Relaxed structures: AgNbSe3

In AgNbSe3, a fraction x of the Se atoms was replaced by S. Every composition used one cell of 10 atoms with 6 of these sites, and the atoms and the lattice relaxed.

AgNbSe3 (Cmcm), relaxed in PBEsol (GPAW):
{"group": "Cmcm", "cell": {"a": 3.445, "b": 14.563, "c": 8.143}, "sites": [["Ag", "4a", 0, 0, 0], ["Nb", "4c", 0, 0.2625, 0.75], ["Se", "4c", 0, 0.1002, 0.25], ["Se", "8f", 0, 0.3309, 0.0661]]}

Ag2Nb2Se5S (Amm2), relaxed in PBEsol (GPAW) (doubtful: the result may have an error that comes from the set-up or the analysis):
{"group": "Amm2", "cell": {"a": 8.106, "b": 3.436, "c": 14.235}, "sites": [["Ag", "4c", 0.2635, 0, 0], ["Nb", "2a", 0, 0, 0.7374], ["Nb", "2b", 0.5, 0, 0.2661], ["S", "2b", 0.5, 0, 0.8964], ["Se", "2a", 0, 0, 0.0961], ["Se", "4c", 0.183, 0, 0.3334], ["Se", "4c", 0.3164, 0, 0.6685]]}

AgNbSeS2 (Cmc21), relaxed in PBEsol (GPAW) (doubtful: the result may have an error that comes from the set-up or the analysis):
{"group": "Cmc2_1", "cell": {"a": 3.381, "b": 13.848, "c": 7.876}, "sites": [["Ag", "4a", 0, 0.0141, 0.9762], ["Nb", "4a", 0, 0.2643, 0.7588], ["S", "4a", 0, 0.1001, 0.2455], ["S", "4a", 0, 0.3215, 0.442], ["Se", "4a", 0, 0.3415, 0.0775]]}

AgNbS3 (Cmcm), relaxed in PBEsol (GPAW):
{"group": "Cmcm", "cell": {"a": 3.327, "b": 13.933, "c": 7.702}, "sites": [["Ag", "4a", 0, 0, 0], ["Nb", "4c", 0, 0.2627, 0.75], ["S", "4c", 0, 0.1014, 0.25], ["S", "8f", 0, 0.3285, 0.0682]]}
